Relaxed structures: Pt3PdS8

Sheets with different numbers of (0001) layers were taken from layered Pt3PdS8, stacked as in the bulk. Each sheet stands free in vacuum, and its atoms and in-plane lattice relaxed.

A sheet of Pt3PdS8 (R-3m), 1 layer, relaxed in HSE06+D3 (VASP):
12
Lattice="7.01 -0.0001 0 -3.5049 6.0709 0 0 0 15.4996" pbc="T T F"
S 0 2.026 6.517
S 3.505 2.024 6.516
S -1.75 5.058 6.517
S 1.751 5.058 6.517
Pd 0 0 7.75
Pt 3.505 0 7.75
Pt -1.752 3.035 7.75
Pt 1.753 3.035 7.75
S 1.755 1.013 8.983
S 5.255 1.013 8.983
S 0 4.047 8.983
S 3.505 4.045 8.983

A sheet of Pt3PdS8 (R-3m), 1 layer, relaxed in rev-vdW-DF2 (VASP):
12
Lattice="7.0757 -0.0001 0 -3.5378 6.1278 0 0 0 15.4996" pbc="T T F"
S 0 2.046 6.5
S 3.538 2.043 6.499
S -1.766 5.105 6.5
S 1.766 5.105 6.5
Pd 0 0 7.75
Pt 3.538 0 7.75
Pt -1.769 3.064 7.75
Pt 1.769 3.064 7.75
S 1.772 1.023 9
S 5.304 1.023 9
S 0 4.085 9
S 3.538 4.082 9

A sheet of Pt3PdS8 (R-3m), 1 layer, relaxed in r2SCAN+D3(BJ) (VASP):
12
Lattice="7.0382 -0.0001 0 -3.519 6.0953 0 0 0 15.4996" pbc="T T F"
S 0 2.037 6.501
S 3.519 2.032 6.502
S -1.755 5.077 6.501
S 1.755 5.077 6.501
Pd 0 0 7.75
Pt 3.519 0 7.75
Pt -1.76 3.048 7.75
Pt 1.76 3.048 7.75
S 1.764 1.018 8.999
S 5.274 1.018 8.999
S 0 4.063 8.998
S 3.519 4.058 8.999

A sheet of Pt3PdS8 (R-3m), 2 layers, relaxed in HSE06+D3 (VASP):
24
Lattice="7.012 -0.0001 0 -3.5059 6.0727 0 0 0 20.9621" pbc="T T F"
S 0 2.027 6.46
S 3.506 2.024 6.46
S -1.75 5.059 6.46
S 1.751 5.059 6.46
Pd 0 0 7.693
Pt 3.506 0 7.694
Pt -1.753 3.036 7.694
Pt 1.753 3.036 7.694
S 1.755 1.013 8.921
S 5.257 1.013 8.921
S 0 4.048 8.921
S 3.506 4.046 8.921
S 0 0 12.041
S 3.506 0.002 12.041
S 1.755 3.035 12.041
S 5.257 3.035 12.041
Pt 1.753 1.012 13.268
Pt 5.259 1.012 13.268
Pd 0 4.048 13.269
Pt 3.506 4.048 13.268
S 0 2.021 14.502
S 3.506 2.024 14.502
S -1.755 5.062 14.502
S 1.756 5.062 14.502

A sheet of Pt3PdS8 (R-3m), 2 layers, relaxed in rev-vdW-DF2 (VASP):
24
Lattice="7.0812 -0.0001 0 -3.5405 6.1325 0 0 0 20.9621" pbc="T T F"
S 0 2.048 6.483
S 3.541 2.044 6.484
S -1.766 5.108 6.483
S 1.767 5.108 6.483
Pd 0 0 7.734
Pt 3.541 0 7.736
Pt -1.77 3.066 7.736
Pt 1.771 3.066 7.736
S 1.773 1.024 8.984
S 5.308 1.024 8.984
S 0 4.088 8.984
S 3.541 4.085 8.984
S 0 0 11.978
S 3.541 0.003 11.978
S 1.774 3.064 11.978
S 5.308 3.064 11.978
Pt 1.771 1.022 13.226
Pt 5.311 1.022 13.226
Pd 0 4.088 13.228
Pt 3.541 4.088 13.226
S 0 2.04 14.479
S 3.541 2.044 14.478
S -1.774 5.113 14.479
S 1.774 5.112 14.479

A sheet of Pt3PdS8 (R-3m), 2 layers, relaxed in r2SCAN+D3(BJ) (VASP):
24
Lattice="7.04 -0.0001 0 -3.5199 6.0969 0 0 0 20.9621" pbc="T T F"
S 0 2.038 6.472
S 3.52 2.032 6.474
S -1.755 5.078 6.472
S 1.755 5.078 6.472
Pd 0 0 7.721
Pt 3.52 0 7.722
Pt -1.76 3.048 7.722
Pt 1.76 3.048 7.722
S 1.764 1.018 8.967
S 5.276 1.018 8.967
S 0 4.064 8.965
S 3.52 4.06 8.967
S 0 0 11.997
S 3.52 0.005 11.995
S 1.764 3.046 11.995
S 5.276 3.046 11.995
Pt 1.76 1.016 13.24
Pt 5.28 1.016 13.24
Pd 0 4.064 13.242
Pt 3.52 4.064 13.24
S 0 2.026 14.49
S 3.52 2.032 14.489
S -1.765 5.084 14.49
S 1.765 5.084 14.49
